Relaxed structures: YIr2

One point defect at a time was put into YIr2: Y vacancy; Ir-on-Y antisite. The perfect cell has 24 atoms. Its lattice was held, and the atoms relaxed.

A neutral Y vacancy in YIr2 (Fd-3m), 24-atom cell, relaxed in PBEsol (VASP):
{"group": "P-43m", "cell": {"a": 7.495}, "sites": [["Ir", "4e", 0.1234, 0.1234, 0.1234], ["Ir", "12i", 0.1202, 0.3712, 0.3712], ["Y", "3d", 0, 0, 0.5], ["Y", "4e", 0.2749, 0.2749, 0.7251]]}

A neutral Ir-on-Y antisite in YIr2 (Fd-3m), 24-atom cell, relaxed in PBEsol (VASP):
{"group": "R3m", "cell": {"a": 10.6, "c": 12.982}, "sites": [["Ir", "3a", 0, 0, 0.1304], ["Ir", "3a", 0, 0, 0.7101], ["Ir", "9b", 0.0833, 0.1666, 0.2923], ["Ir", "9b", 0.1643, 0.0821, 0.9614], ["Ir", "9b", 0.1732, 0.3463, 0.4582], ["Ir", "18c", 0.0005, 0.2458, 0.624], ["Y", "3a", 0, 0, 0.497], ["Y", "9b", 0.0022, 0.5011, 0.7496], ["Y", "9b", 0.0204, 0.5102, 0.4954]]}
